Relaxed structures: Pb8S5Se3

One point defect at a time was put into Pb8S5Se3: S vacancy (site 2 of 3); Pb-on-Se antisite (site 2 of 2); Se-on-Pb antisite (site 4 of 4). The perfect cell has 32 atoms. Its lattice was held, and the atoms relaxed.

A neutral S vacancy (site 2 of 3) in Pb8S5Se3 (P-1), 32-atom cell, relaxed in r2SCAN:
31
Lattice="0 -8.5541 0 9.3255 -2.1385 -0.002 0.4885 2.1385 11.1052" pbc="T T T"
Pb 2.954 -6.355 0.561
Pb 2.966 -2.168 0.605
S 5.842 -6.414 1.383
S 5.818 -2.161 1.352
Pb 8.801 -6.417 2.04
Pb 8.799 -2.145 2.041
Se 2.436 -8.552 2.721
Se 2.436 -4.278 2.762
Pb 5.451 -8.535 3.442
Pb 5.439 -4.294 3.437
S 8.336 -8.561 4.109
S 8.346 -4.269 4.101
Pb 1.917 -6.426 4.909
Pb 1.912 -2.121 4.894
Se 4.887 -6.426 5.619
Se 4.899 -2.137 5.579
Pb 7.931 -6.414 6.201
Pb 7.911 -2.143 6.188
S 1.483 -4.269 7.007
S 1.487 0.002 6.97
Pb 4.326 -0.045 7.735
Pb 4.37 -4.229 7.754
Se 7.368 -8.554 8.318
Se 7.408 -4.279 8.328
Pb 1.006 -6.404 9.048
Pb 1.093 -2.159 9.075
S 3.953 -6.412 9.739
Pb 6.856 -6.418 10.461
Pb 6.868 -2.141 10.468
S 0.507 -4.268 11.086
S 9.75 -2.149 11.087

A neutral S vacancy (site 2 of 3) in Pb8S5Se3 (P-1), 32-atom cell, relaxed in PBEsol:
31
Lattice="0.0001 -8.454 0.0001 9.2128 -2.1136 -0.0004 0.4844 2.1134 10.9681" pbc="T T T"
Pb 2.913 -6.291 0.572
Pb 2.903 -2.143 0.584
S 5.763 -6.345 1.373
S 5.732 -2.133 1.36
Pb 8.681 -6.346 2.018
Pb 8.672 -2.111 2.012
Se 2.425 -8.448 2.634
Se 2.403 -4.227 2.731
Pb 5.39 -8.436 3.399
Pb 5.372 -4.246 3.398
S 8.242 -8.457 4.054
S 8.247 -4.223 4.052
Pb 1.885 -2.098 4.842
Pb 1.882 -6.35 4.852
Se 4.842 -2.115 5.511
Se 4.814 -6.346 5.609
Pb 7.845 -6.345 6.111
Pb 7.823 -2.116 6.097
S 1.493 -4.214 6.899
S 1.464 0.004 6.882
Pb 4.28 -0.046 7.645
Pb 4.341 -4.176 7.672
Se 7.279 -8.456 8.215
Se 7.366 -4.239 8.227
Pb 1.005 -6.326 8.932
Pb 1.069 -2.134 8.951
S 3.904 -6.339 9.619
Pb 6.777 -6.35 10.34
Pb 6.813 -2.108 10.346
S 9.616 -2.109 10.948
S 0.492 -4.223 10.95

A neutral Pb-on-Se antisite (site 2 of 2) in Pb8S5Se3 (P-1), 32-atom cell, relaxed in r2SCAN:
32
Lattice="0 -8.5541 0 9.3255 -2.1385 -0.002 0.4885 2.1385 11.1052" pbc="T T T"
S 0 -6.416 0
S 0 -2.139 0
Pb 2.953 -6.404 0.636
Pb 2.973 -2.148 0.646
S 5.882 -6.405 1.314
S 5.879 -2.15 1.291
Pb 8.819 -6.389 2.028
Pb 8.835 -2.149 2.033
Se 2.429 -4.286 2.814
Se 2.429 -0.009 2.779
Pb 5.492 -8.523 3.404
Pb 5.489 -4.238 3.374
S 8.364 -4.259 4.088
S 8.404 -8.535 4.151
Pb 1.827 -6.406 4.908
Pb 1.925 -2.11 4.885
Pb 4.907 -6.416 5.552
Se 4.907 -2.139 5.552
Pb 7.986 -6.425 6.196
Pb 7.889 -2.167 6.218
S 1.41 -4.296 6.952
S 1.45 -0.018 7.015
Pb 4.322 -4.308 7.699
Pb 4.325 -0.039 7.729
Se 7.385 -8.545 8.289
Se 7.385 -4.268 8.324
Pb 0.995 -6.442 9.075
Pb 0.978 -2.128 9.07
S 3.932 -6.426 9.79
S 3.935 -2.127 9.812
Pb 6.861 -6.427 10.467
Pb 6.841 -2.129 10.457

A neutral Pb-on-Se antisite (site 2 of 2) in Pb8S5Se3 (P-1), 32-atom cell, relaxed in PBEsol:
32
Lattice="0.0001 -8.454 0.0001 9.2128 -2.1136 -0.0004 0.4844 2.1134 10.9681" pbc="T T T"
S 0 -6.34 0
S 0 -2.113 0
Pb 2.917 -6.33 0.638
Pb 2.926 -2.128 0.645
S 5.813 -6.333 1.294
S 5.805 -2.114 1.291
Pb 8.702 -6.318 2.005
Pb 8.717 -2.118 2.009
Se 2.405 -0.01 2.743
Se 2.404 -4.237 2.786
Pb 5.417 -4.192 3.32
Pb 5.428 -8.434 3.351
S 8.269 -4.211 4.04
S 8.29 -8.442 4.092
Pb 1.902 -2.087 4.841
Pb 1.806 -6.342 4.86
Pb 4.849 -6.341 5.484
Se 4.849 -2.114 5.484
Pb 7.891 -6.339 6.108
Pb 7.795 -2.141 6.127
S 1.408 -4.239 6.876
S 1.428 -0.016 6.927
Pb 4.27 -4.247 7.617
Pb 4.28 -0.035 7.647
Se 7.294 -8.444 8.182
Se 7.292 -4.217 8.225
Pb 0.995 -6.363 8.963
Pb 0.98 -2.109 8.958
S 3.884 -6.348 9.674
S 3.892 -2.113 9.677
Pb 6.78 -6.352 10.33
Pb 6.771 -2.1 10.323

A neutral Se-on-Pb antisite (site 4 of 4) in Pb8S5Se3 (P-1), 32-atom cell, relaxed in r2SCAN:
32
Lattice="0 -8.5541 0 9.3255 -2.1385 -0.002 0.4885 2.1385 11.1052" pbc="T T T"
S 9.304 -4.217 0.022
S 9.19 -8.64 0.141
Pb 2.967 -2.187 0.548
Pb 2.999 -6.366 0.661
S 5.801 -6.354 1.372
S 5.893 -2.094 1.398
Pb 8.783 -2.147 2.033
Pb 8.878 -6.471 2.072
Se 2.437 -4.02 2.626
Se 2.476 -8.335 2.97
Pb 5.643 -8.623 3.39
Pb 5.454 -4.259 3.359
S 8.356 -8.516 4.137
S 8.274 -4.303 4.199
Se 2.412 -6.725 4.733
Pb 1.923 -2.175 4.965
Se 4.681 -6.393 5.461
Se 4.871 -2.06 5.554
Pb 8.081 -6.506 6.137
Pb 7.99 -2.18 6.186
S 1.374 -4.244 6.955
S 1.333 -0.213 7.262
Pb 4.31 -4.252 7.709
Pb 4.31 -0.028 7.663
Se 7.28 -8.53 8.331
Se 7.266 -4.252 8.314
Pb 1.009 -6.505 9.032
Pb 0.947 -2.222 9.053
S 3.857 -6.235 9.671
S 3.908 -2.046 9.741
Pb 6.896 -6.427 10.43
Pb 6.957 -2.168 10.42

A neutral Se-on-Pb antisite (site 4 of 4) in Pb8S5Se3 (P-1), 32-atom cell, relaxed in PBEsol:
32
Lattice="0.0001 -8.454 0.0001 9.2128 -2.1136 -0.0004 0.4844 2.1134 10.9681" pbc="T T T"
S 9.196 -4.246 0.001
S 9.15 -8.546 0.095
Pb 2.942 -2.12 0.568
Pb 2.935 -6.295 0.667
S 5.775 -6.297 1.346
S 5.802 -2.054 1.394
Pb 8.773 -6.38 2.033
Pb 8.704 -2.151 2.017
Se 2.448 -4 2.597
Se 2.409 -8.213 3.008
Pb 5.367 -4.203 3.344
Pb 5.566 -8.487 3.379
S 8.379 -8.458 4.098
S 8.225 -4.248 4.108
Se 2.093 -6.501 4.723
Pb 1.893 -2.143 4.907
Se 4.44 -6.291 5.399
Se 4.861 -2.039 5.472
Pb 7.937 -6.429 6.067
Pb 7.918 -2.133 6.099
S 1.355 -4.327 6.8
S 1.392 -0.224 7.123
Pb 4.275 -4.195 7.6
Pb 4.246 0.001 7.585
Se 7.234 -8.438 8.21
Se 7.206 -4.216 8.198
Pb 1.005 -6.413 8.909
Pb 0.965 -2.204 8.953
S 3.865 -6.183 9.542
S 3.868 -2.03 9.651
Pb 6.81 -6.34 10.314
Pb 6.853 -2.144 10.307
